ZrPCl (P3m1)

The starting structure is that of PtSe2 (P-3m1), with Pt replaced by Zr and Se replaced by equal parts of P and Cl in one ordered arrangement.

Method
VASP relaxed the cell in PBE+D3(BJ), with PBE PAW potentials (P, Cl, Zr_sv), a 450 eV cutoff, Gaussian smearing of 0.02 eV. That geometry also served for G0W0@PBE (ABINIT). A copy was also relaxed with the machine-learned potential PET-OMat-S+D3(BJ).

Computing times, on virtual CPUs of a shared server
Method | k-points | One run
PBE+D3(BJ) (VASP) | 9×9×5 | not given
GLLB-SC (GPAW) | 9×9×5 | 44 s on 2 CPUs
HSE06@PBE (GPAW) | 5×5×3 | 46 s on 2 CPUs
G0W0@PBE (ABINIT) | 4×4×2 | not given
PET-OMat-S+D3(BJ) | n/a | under 1 s on 1 CPU
One run is the wall time to compute the 3-atom cell from scratch, at fixed geometry with those k-points, plus any analysis of its bands, orbitals and charges, which differs between methods.

The G0W0@PBE k-mesh misses a band edge, which was reached by a step of 0.10 eV along the PBE+D3(BJ) bands. The formation energy's elemental references include orthorhombic P.

Properties
Band gap (eV): PBE+D3(BJ) gives 1.74, G0W0@PBE gives 2.35
Formation energy (eV/atom): PBE+D3(BJ) gives −1.162, PET-OMat-S+D3(BJ) gives −1.244
Volume per atom (Å³): PBE+D3(BJ) gives 22.92, PET-OMat-S+D3(BJ) gives 22.73
Mean static permittivity: PBE+D3(BJ) gives 21.5
Bulk modulus (GPa): PBE+D3(BJ) gives 32, PET-OMat-S+D3(BJ) gives 34

In PBE+D3(BJ) the gap is indirect; the valence edge is mainly P p, Zr d and Cl p; the conduction edge is mainly Zr d and P p. GLLB-SC in the program GPAW disagrees on the band gap, giving 3.02 eV.

Stability
At 0 K, PBE+D3(BJ) finds no imaginary vibration at the zone centre.

Structure
The crystal is trigonal, P3m1 (No. 156), with a = 3.662 Å, c = 5.921 Å. Its sites are P 1c (2/3, 1/3, 0.247); Cl 1a (0, 0, 0.732); Zr 1b (1/3, 2/3, 0.021).